Relaxed structures: Sr2PbSnO6

In Sr2PbSnO6, every Pb atom was replaced by Ti, Zr or Hf. Each began in the structure of Sr2PbSnO6, and the atoms and the lattice relaxed within its symmetry.

Sr2PbSnO6 (P4/mmm), unstable to distortion according to a learned potential, relaxed in LDA (VASP):
{"group": "P4/mmm", "cell": {"a": 4.109, "c": 8.229}, "sites": [["O", "2e", 0, 0.5, 0.5], ["O", "2f", 0, 0.5, 0], ["O", "2g", 0, 0, 0.2577], ["Pb", "1a", 0, 0, 0], ["Sn", "1b", 0, 0, 0.5], ["Sr", "2h", 0.5, 0.5, 0.258]]}

Sr2ZrSnO6 (P4/mmm), unstable to distortion according to a learned potential, relaxed in LDA (VASP):
{"group": "P4/mmm", "cell": {"a": 4.077, "c": 8.087}, "sites": [["O", "2e", 0, 0.5, 0.5], ["O", "2f", 0, 0.5, 0], ["O", "2g", 0, 0, 0.2528], ["Sn", "1b", 0, 0, 0.5], ["Sr", "2h", 0.5, 0.5, 0.2541], ["Zr", "1a", 0, 0, 0]]}

Sr2TiSnO6 (P4/mmm), held on the lattice of Sr2PbSnO6, relaxed in LDA (VASP):
{"group": "P4/mmm", "cell": {"a": 4.109, "c": 8.229}, "sites": [["O", "2e", 0, 0.5, 0.5], ["O", "2f", 0, 0.5, 0], ["O", "2g", 0, 0, 0.239], ["Sn", "1b", 0, 0, 0.5], ["Sr", "2h", 0.5, 0.5, 0.2364], ["Ti", "1a", 0, 0, 0]]}
